Relaxed structures: NaLaHfSnO6

A uniaxial stress strained NaLaHfSnO6 along [110]. Positive strain is tensile. The atoms and the rest of the lattice relaxed, so that the only stress is the imposed one.

NaLaHfSnO6 (I-4), -1.6% uniaxial strain along [110], relaxed in r2SCAN (VASP):
{"group": "C2", "cell": {"a": 7.853, "b": 8.216, "c": 5.606, "beta": 134.45}, "sites": [["Hf", "2b", 0, 0.7502, 0.5], ["La", "2a", 0, 0.0004, 0], ["Na", "2a", 0, 0.4996, 0], ["O", "2b", 0, 0.4999, 0.5], ["O", "2b", 0, 0.9999, 0.5], ["O", "4c", 0.1838, 0.2401, 0.3692], ["O", "4c", 0.1866, 0.7597, 0], ["Sn", "2b", 0, 0.2502, 0.5]]}

NaLaHfSnO6 (I-4), -1.6% uniaxial strain along [110], relaxed in PBEsol (VASP):
{"group": "C2", "cell": {"a": 7.836, "b": 8.215, "c": 5.595, "beta": 134.45}, "sites": [["Hf", "2b", 0, 0.7503, 0.5], ["La", "2a", 0, 0.0004, 0], ["Na", "2a", 0, 0.4989, 0], ["O", "2b", 0, 0.5004, 0.5], ["O", "2b", 0, 0.9996, 0.5], ["O", "4c", 0.1824, 0.2381, 0.3657], ["O", "4c", 0.1846, 0.762, 0.9991], ["Sn", "2b", 0, 0.2502, 0.5]]}

NaLaHfSnO6 (I-4), -0.8% uniaxial strain along [110], relaxed in r2SCAN (VASP):
{"group": "C2", "cell": {"a": 7.917, "b": 8.2, "c": 5.625, "beta": 134.73}, "sites": [["Hf", "2b", 0, 0.7501, 0.5], ["La", "2a", 0, 0.0002, 0], ["Na", "2a", 0, 0.4997, 0], ["O", "2b", 0, 0.0001, 0.5], ["O", "2b", 0, 0.4999, 0.5], ["O", "4c", 0.1854, 0.24, 0.3719], ["O", "4c", 0.1871, 0.76, 0.0003], ["Sn", "2b", 0, 0.2501, 0.5]]}

NaLaHfSnO6 (I-4), -0.8% uniaxial strain along [110], relaxed in PBEsol (VASP):
{"group": "C2", "cell": {"a": 7.9, "b": 8.198, "c": 5.613, "beta": 134.73}, "sites": [["Hf", "2b", 0, 0.7502, 0.5], ["La", "2a", 0, 0.0002, 0], ["Na", "2a", 0, 0.4994, 0], ["O", "2b", 0, 0.5003, 0.5], ["O", "2b", 0, 0.9997, 0.5], ["O", "4c", 0.1841, 0.2379, 0.3685], ["O", "4c", 0.185, 0.7621, 0.9994], ["Sn", "2b", 0, 0.2501, 0.5]]}

NaLaHfSnO6 (I-4), +0.8% uniaxial strain along [110], relaxed in r2SCAN (VASP):
{"group": "C2", "cell": {"a": 7.969, "b": 8.167, "c": 5.662, "beta": 134.73}, "sites": [["Hf", "2b", 0, 0.2499, 0.5], ["La", "2a", 0, 0.9998, 0], ["Na", "2a", 0, 0.5004, 0], ["O", "2b", 0, 0.5003, 0.5], ["O", "2b", 0, 0.9998, 0.5], ["O", "4c", 0.1871, 0.7604, 0.3749], ["O", "4c", 0.1884, 0.2396, 0], ["Sn", "2b", 0, 0.7499, 0.5]]}

NaLaHfSnO6 (I-4), +0.8% uniaxial strain along [110], relaxed in PBEsol (VASP):
{"group": "C2", "cell": {"a": 7.952, "b": 8.165, "c": 5.649, "beta": 134.73}, "sites": [["Hf", "2b", 0, 0.2498, 0.5], ["La", "2a", 0, 0.9998, 0], ["Na", "2a", 0, 0.5006, 0], ["O", "2b", 0, 0.0001, 0.5], ["O", "2b", 0, 0.4999, 0.5], ["O", "4c", 0.1857, 0.7624, 0.3715], ["O", "4c", 0.1863, 0.2375, 0.9991], ["Sn", "2b", 0, 0.7499, 0.5]]}

NaLaHfSnO6 (I-4), +1.6% uniaxial strain along [110], relaxed in r2SCAN (VASP):
{"group": "C2", "cell": {"a": 7.958, "b": 8.151, "c": 5.68, "beta": 134.46}, "sites": [["Hf", "2b", 0, 0.2498, 0.5], ["La", "2a", 0, 0.9996, 0], ["Na", "2a", 0, 0.5007, 0], ["O", "2b", 0, 0.5004, 0.5], ["O", "2b", 0, 0.9997, 0.5], ["O", "4c", 0.1872, 0.7606, 0.3754], ["O", "4c", 0.1891, 0.2394, 0.9995], ["Sn", "2b", 0, 0.7499, 0.5]]}

NaLaHfSnO6 (I-4), +1.6% uniaxial strain along [110], relaxed in PBEsol (VASP):
{"group": "C2", "cell": {"a": 7.94, "b": 8.149, "c": 5.668, "beta": 134.46}, "sites": [["Hf", "2b", 0, 0.2497, 0.5], ["La", "2a", 0, 0.9996, 0], ["Na", "2a", 0, 0.5012, 0], ["O", "2b", 0, 0.5, 0.5], ["O", "2b", 0, 0, 0.5], ["O", "4c", 0.1858, 0.7626, 0.3718], ["O", "4c", 0.187, 0.2373, 0.9984], ["Sn", "2b", 0, 0.7498, 0.5]]}

NaLaHfSnO6 (I-4), +1.6% uniaxial strain along [110], other dimensions held, relaxed in r2SCAN (VASP):
{"group": "C2", "cell": {"a": 7.98, "b": 8.184, "c": 5.688, "beta": 134.55}, "sites": [["Hf", "2b", 0, 0.2502, 0.5], ["La", "2a", 0, 0.0003, 0], ["Na", "2a", 0, 0.4993, 0], ["O", "2b", 0, 0.5002, 0.5], ["O", "2b", 0, 0.9997, 0.5], ["O", "4c", 0.1886, 0.2389, 0.3763], ["O", "4c", 0.1898, 0.7612, 0.0005], ["Sn", "2b", 0, 0.7501, 0.5]]}

NaLaHfSnO6 (I-4), +1.6% uniaxial strain along [110], other dimensions held, relaxed in PBEsol (VASP):
{"group": "C2", "cell": {"a": 7.963, "b": 8.181, "c": 5.676, "beta": 134.55}, "sites": [["Hf", "2b", 0, 0.2503, 0.5], ["La", "2a", 0, 0.0003, 0], ["Na", "2a", 0, 0.499, 0], ["O", "2b", 0, 0.0001, 0.5], ["O", "2b", 0, 0.4999, 0.5], ["O", "4c", 0.1864, 0.2368, 0.3728], ["O", "4c", 0.1887, 0.7634, 0.0015], ["Sn", "2b", 0, 0.7502, 0.5]]}
